Relaxed structures: Hf2Ti3N5

A uniaxial stress strained Hf2Ti3N5 along [11-20]. Positive strain is tensile. Indices refer to the conventional cell of the ordered crystal (R-3m). On the cubic axes of the simpler crystal in which Ti and Hf aren't told apart, [11-20] is of the type <110>. The atoms and the rest of the lattice relaxed, so that the only stress is the imposed one.

Hf2Ti3N5 (R-3m), relaxed in PBE (VASP):
{"group": "R-3m", "cell": {"a": 3.109, "c": 37.593}, "sites": [["Hf", "6c", 0, 0, 0.4006], ["N", "3b", 0, 0, 0.5], ["N", "6c", 0, 0, 0.1021], ["N", "6c", 0, 0, 0.3006], ["Ti", "3a", 0, 0, 0], ["Ti", "6c", 0, 0, 0.1976]]}

Hf2Ti3N5 (R-3m), +1% uniaxial strain along [11-20], relaxed in PBE (VASP):
{"group": "C2/m", "cell": {"a": 5.375, "b": 3.14, "c": 12.625, "beta": 98.26}, "sites": [["Hf", "4i", 0.0997, 0.5, 0.7984], ["N", "2d", 0, 0.5, 0.5], ["N", "4i", 0.1014, 0, 0.3061], ["N", "4i", 0.1996, 0.5, 0.0982], ["Ti", "2a", 0, 0, 0], ["Ti", "4i", 0.1975, 0, 0.5926]]}

Hf2Ti3N5 (R-3m), +1% uniaxial strain along [11-20], other dimensions held, relaxed in PBE (VASP):
{"group": "C2/m", "cell": {"a": 5.385, "b": 3.14, "c": 12.659, "beta": 98.15}, "sites": [["Hf", "4i", 0.0997, 0.5, 0.7984], ["N", "2d", 0, 0.5, 0.5], ["N", "4i", 0.1014, 0, 0.306], ["N", "4i", 0.1997, 0.5, 0.0983], ["Ti", "2a", 0, 0, 0], ["Ti", "4i", 0.1975, 0, 0.5926]]}
